Magnetic moments of Rb4CdNi3F12 (R-3m)

The starting structure is that of Cs4CdNi3F12 (R-3m), with Cs replaced by Rb.

VASP relaxed the atoms and the lattice in PBE+U, with PBE PAW potentials (F, Ni_pv, Rb_sv, Cd), a 520 eV cutoff, Gaussian smearing of 0.05 eV, U = 6.2 eV on Ni d and 5×5×5 k-points along the computed cell's own vectors. r2SCAN was run once at that geometry, with no U, from the same starting spins. The spins are collinear and spin–orbit coupling is left out, so no moment has an orbital part. An atom's moment is the part within a sphere round it, so the atoms' moments needn't add up to the cell's. In a test, such moments on V to Ni lay typically 0.2 to 0.4 μB from measured ordered moments. In a test, a search of spin orders like the one below ended with antiparallel spins for three in four known antiferromagnets, and with parallel ones for seven in eight ferromagnets.

Computing times, on virtual CPUs of a shared server
Method | k-points | Work | Runs | Total CPU time
PBE+U (VASP) | 5×5×5 | 1 cell of 20 atoms, relaxed | 4 | 3 h
r2SCAN (VASP) | 5×5×5 | 1 cell of 20 atoms, fixed geometry | 1 | 2.3 h
A total includes any relaxation, mostly from another method's geometry, and further runs for band edges, spin states, other properties or references, whose cells and meshes can differ.

The PBE+U formation energy is against the pure elements, each relaxed by the same method but with no U on Ni. It includes the fitted corrections of Wang et al. (2021) that the Materials Project uses: −0.462 eV for each F and −2.541 eV for each Ni. In a test on known compounds, such values lay typically 0.05 eV per atom from measured enthalpies, and over 0.18 in one case of ten. It doesn't show whether the crystal is stable against other compounds.

The crystal is trigonal (R-3m). Its 20-atom cell in JSON:
{"lattice_angstrom": [[-3.0539, 5.2895, 0.0], [3.0539, 5.2895, 0.0], [-3.0539, -1.7632, -10.0856]], "species": ["F", "F", "F", "F", "F", "F", "F", "F", "F", "F", "F", "F", "Ni", "Ni", "Ni", "Rb", "Rb", "Rb", "Rb", "Cd"], "fractional": [[0.6041, 0.2332, 0.6291], [0.1627, 0.2332, 0.6291], [0.2165, 0.0883, 0.8718], [0.7835, 0.9117, 0.1282], [0.6952, 0.0883, 0.8718], [0.3959, 0.7668, 0.3709], [0.3048, 0.9117, 0.1282], [0.8373, 0.7668, 0.3709], [0.3959, 0.2082, 0.3709], [0.2165, 0.5671, 0.8718], [0.7835, 0.4329, 0.1282], [0.6041, 0.7918, 0.6291], [0.4114, 0.1771, 0.7657], [0.5886, 0.8229, 0.2343], [0.5, 0.0, 0.5], [0.7157, 0.5686, 0.8529], [0.8699, 0.2602, 0.3903], [0.2843, 0.4314, 0.1471], [0.1301, 0.7398, 0.6097], [0.0, 0.0, 0.0]]}

Spin moments in μB, in the same order of atoms:
PBE+U: 0.05 0.05 0.02 0.02 0.02 0.05 0.02 0.05 0.05 0.02 0.02 0.05 1.83 1.83 1.82 0.00 0.00 0.00 0.00 0.02
r2SCAN: 0.08 0.08 0.03 0.03 0.03 0.08 0.03 0.08 0.08 0.03 0.03 0.08 1.75 1.75 1.74 0.00 0.00 0.00 0.00 0.02

Property | Method and value
Net spin moment of the 20-atom cell | PBE+U gives 6.00 μB, r2SCAN gives 6.00 μB
Formation energy | PBE+U gives −2.663 eV/atom
Volume | PBE+U gives 16.29 Å³ per atom

In PBE+U the state given has parallel spins, and a gap at the computed k-points. Its spins started with sizes of 3 μB on Ni. The crystal was first relaxed from a start with parallel spins, and two other patterns of signs were then tried at that geometry. The first state is the one given. The nearest other had antiparallel spins that don't cancel, with a net moment of 2.00 μB for this cell, and lay within 1 meV per atom of Ni of it, above or below. So small a difference leaves the true order open. The relaxation kept the symmetry of the atoms and their starting spins. Any distortions of under 0.02 Å were then averaged out.